Relaxed structures: La2NiO4

Shear strain was applied to La2NiO4 between [110] and [001]. The strain is the decrease of the right angle between them, in hundredths of a radian. Only the atoms relaxed in the strained cells.

La2NiO4 (Fmmm), spin-polarized, unstable to distortion according to a learned potential, relaxed in PBE (VASP):
{"group": "Fmmm", "cell": {"a": 5.498, "b": 5.501, "c": 12.547}, "sites": [["La", "8i", 0, 0, 0.364], ["Ni", "4a", 0, 0, 0], ["O", "8e", 0.25, 0.25, 0], ["O", "8i", 0, 0, 0.178]]}

La2NiO4 (Fmmm), +1.5% shear strain between [110] and [001], spin-polarized, relaxed in PBE (VASP):
{"group": "C2/m", "cell": {"a": 5.499, "b": 5.501, "c": 6.812, "beta": 112.94}, "sites": [["La", "4i", 0.1353, 0.5, 0.2721], ["Ni", "2a", 0, 0, 0], ["O", "4e", 0.25, 0.25, 0], ["O", "4i", 0.1791, 0, 0.356]]}

La2NiO4 (Fmmm), +3% shear strain between [110] and [001], spin-polarized, relaxed in PBE (VASP):
{"group": "C2/m", "cell": {"a": 5.499, "b": 5.501, "c": 6.774, "beta": 112.22}, "sites": [["La", "4i", 0.1344, 0.5, 0.2721], ["Ni", "2a", 0, 0, 0], ["O", "4e", 0.25, 0.25, 0], ["O", "4i", 0.1804, 0, 0.3561]]}

La2NiO4 (Fmmm), +4.5% shear strain between [110] and [001], spin-polarized, relaxed in PBE (VASP):
{"group": "C2/m", "cell": {"a": 12.55, "b": 5.501, "c": 5.5, "beta": 92.58}, "sites": [["La", "4i", 0.1361, 0, 0.5023], ["La", "4i", 0.1361, 0.5, 0.0023], ["Ni", "2a", 0, 0, 0], ["Ni", "2d", 0, 0.5, 0.5], ["O", "4i", 0.1781, 0, 0.9969], ["O", "4i", 0.1781, 0.5, 0.4967], ["O", "8j", 0, 0.25, 0.75]]}
